Crystal record: MgAs2O6 (P42/mnm)

MgAs2O6 was built from MgSb2O6 (P42/mnm) by replacing Sb by As.

PBEsol: plane-wave DFT (VASP), gave the structure
HSEsol: hybrid DFT (VASP), at the PBEsol geometry
MACE-MPA-0: machine-learned potential, relaxed for itself

Computing times, on virtual CPUs of a shared server
Method | k-points | One run
PBEsol (VASP) | 5×5×2 | not given
SCAN (GPAW) | 5×5×2 | 6 min on 4 CPUs
HSEsol (VASP) | 3×3×1 | not given
MACE-MPA-0 | n/a | under 1 s on 1 CPU
One run is the wall time to compute the 18-atom cell from scratch, at fixed geometry with those k-points, plus any analysis of its bands, orbitals and charges, which differs between methods.

The crystal is tetragonal (P42/mnm). Its primitive cell in extended XYZ format, in Å:
18
Lattice="4.4549 0 0 0 4.4549 0 0 0 8.6611" pbc="T T T"
O 3.126 3.126 5.862
O 1.329 1.329 5.862
O 3.126 3.126 2.8
O 0.899 3.556 1.531
O 3.556 0.899 1.531
O 3.556 0.899 7.13
O 1.411 1.411 0
O 0.817 3.638 4.331
O 3.638 0.817 4.331
O 3.044 3.044 0
O 1.329 1.329 2.8
O 0.899 3.556 7.13
Mg 0 0 0
Mg 2.227 2.227 4.331
As 2.227 2.227 7.204
As 0 0 2.874
As 2.227 2.227 1.457
As 0 0 5.787

Property | PBEsol | HSEsol | MACE-MPA-0
Band gap (eV) | 0.67 | 2.39 | n/a
Formation energy (eV/atom) | −1.631 | n/a | −1.654
Volume per atom (Å³) | 9.55 | n/a | 9.91
Bulk modulus (GPa) | 196 | n/a | 175
Harmonic-mean electron mass (m_e) | 0.268 | n/a | n/a

In PBEsol the gap is direct; the valence edge is mainly O p; the conduction edge is mainly As s, O p and O s. Local-orbital PBE in the program CP2K disagrees on the band gap, giving 0.00 eV.

At 0 K, PBEsol finds no imaginary vibration at the zone centre.